Relaxed structures: GaAl3P4

In GaAl3P4, every Ga atom was replaced by B or In. Each began in the structure of GaAl3P4, and the atoms and the lattice relaxed within its symmetry.

GaAl3P4 (Amm2), relaxed in HSE06 (VASP):
{"group": "Amm2", "cell": {"a": 3.867, "b": 7.733, "c": 10.935}, "sites": [["Al", "2a", 0, 0, 0.4999], ["Al", "4e", 0.5, 0.2497, 0.25], ["Ga", "2a", 0, 0, 0], ["P", "2b", 0.5, 0, 0.375], ["P", "2b", 0.5, 0, 0.8746], ["P", "4d", 0, 0.2496, 0.6252]]}

InAl3P4 (Amm2), relaxed in HSE06 (VASP):
{"group": "Amm2", "cell": {"a": 3.94, "b": 7.885, "c": 11.153}, "sites": [["Al", "2a", 0, 0, 0.5], ["Al", "4e", 0.5, 0.2496, 0.2499], ["In", "2a", 0, 0, 0.0007], ["P", "2b", 0.5, 0, 0.375], ["P", "2b", 0.5, 0, 0.8636], ["P", "4d", 0, 0.2392, 0.6304]]}

InAl3P4 (Amm2), held on the lattice of GaAl3P4, relaxed in HSE06 (VASP):
{"group": "Amm2", "cell": {"a": 3.865, "b": 7.731, "c": 10.938}, "sites": [["Al", "2a", 0, 0, 0.4997], ["Al", "4e", 0.5, 0.2487, 0.2498], ["In", "2a", 0, 0, 0.0009], ["P", "2b", 0.5, 0, 0.3752], ["P", "2b", 0.5, 0, 0.8632], ["P", "4d", 0, 0.2387, 0.6307]]}

InAl3P4 (Amm2), held on the lattice of GaAl3P4, relaxed in PBEsol (VASP):
{"group": "Amm2", "cell": {"a": 3.865, "b": 7.729, "c": 10.923}, "sites": [["Al", "2a", 0, 0, 0.4996], ["Al", "4e", 0.5, 0.2482, 0.2498], ["In", "2a", 0, 0, 0.001], ["P", "2b", 0.5, 0, 0.3753], ["P", "2b", 0.5, 0, 0.8632], ["P", "4d", 0, 0.2388, 0.6307]]}

InAl3P4 (Amm2), held on the lattice of GaAl3P4, relaxed in r2SCAN (VASP):
{"group": "Amm2", "cell": {"a": 3.868, "b": 7.734, "c": 10.934}, "sites": [["Al", "2a", 0, 0, 0.4997], ["Al", "4e", 0.5, 0.2487, 0.2498], ["In", "2a", 0, 0, 0.0009], ["P", "2b", 0.5, 0, 0.3752], ["P", "2b", 0.5, 0, 0.8629], ["P", "4d", 0, 0.2386, 0.6308]]}
